Relaxed structures: Cu5Al3

In Cu5Al3, every Al atom was replaced by Co or Sn. Each began in the structure of Cu5Al3, and the atoms and the lattice relaxed within its symmetry.

Cu5Co3 (P-6m2), held on the lattice of Cu5Al3, spin-polarized, relaxed in PBE:
{"group": "P-6m2", "cell": {"a": 4.102, "c": 7.555}, "sites": [["Co", "1b", 0, 0, 0.5], ["Co", "2i", "2/3", "1/3", 0.1525], ["Cu", "1a", 0, 0, 0], ["Cu", "1c", "1/3", "2/3", 0], ["Cu", "1f", "2/3", "1/3", 0.5], ["Cu", "2h", "1/3", "2/3", 0.3322]]}
